Magnetic moments of SrMn9Ge2 (I41/amd)

The starting structure is that of EuNi9Si2 (I41/amd), with Ni replaced by Mn, Si replaced by Ge, and Eu replaced by Sr.

VASP relaxed the atoms and the lattice in PBE, with PBE PAW potentials (Mn_pv, Ge_d, Sr_sv), a 520 eV cutoff, Gaussian smearing of 0.1 eV and 5×5×5 k-points along the computed cell's own vectors. The spins are collinear and spin–orbit coupling is left out, so no moment has an orbital part. An atom's moment is the part within a sphere round it, so the atoms' moments needn't add up to the cell's. In a test, such moments on V to Ni lay typically 0.2 to 0.4 μB from measured ordered moments.

Computing times, on virtual CPUs of a shared Intel Xeon server
Method | k-points | Work | Runs | Total CPU time
PBE (VASP) | 5×5×5 | 1 cell of 24 atoms, relaxed | 3 | 3.6 h
A total includes any relaxation, mostly from another method's geometry, and further runs for band edges, spin states, other properties or references, whose cells and meshes can differ.

The PBE formation energy is against the pure elements, each relaxed by the same method, and has no fitted corrections. In a test on known compounds, such values lay typically 0.05 eV per atom from measured enthalpies, and over 0.18 in one case of ten.

The crystal is tetragonal, I41/amd (No. 141, origin choice 1), with a = 10.102 Å, c = 6.427 Å. These and the sites are of the conventional cell, and the computed one has 24 atoms.

Element | Site | Position | Spin moment in PBE (μB)
Mn | 4a | 0, 0, 0 | 2.77
Mn | 32i | 0.2100, 0.1271, 0.1967 | 1.01
Ge | 8c | 0, 1/4, 0.1250 | −0.07
Sr | 4b | 0, 0, 1/2 | −0.02

Property | Method and value
Net spin moment of the 24-atom cell | PBE gives 21.73 μB
Formation energy | PBE gives 0.153 eV/atom
Volume | PBE gives 13.66 Å³ per atom

In PBE the state given has parallel spins, and no gap or one of under 0.1 eV. Its spins started with sizes of 4 μB on Mn. The crystal was relaxed from a start with parallel spins. No other order was tried, so the true one is left open. The relaxation kept the symmetry of the atoms and their starting spins. Any distortions of under 0.02 Å were then averaged out.

As the formation energy is positive, the crystal is unstable against its elements in this method.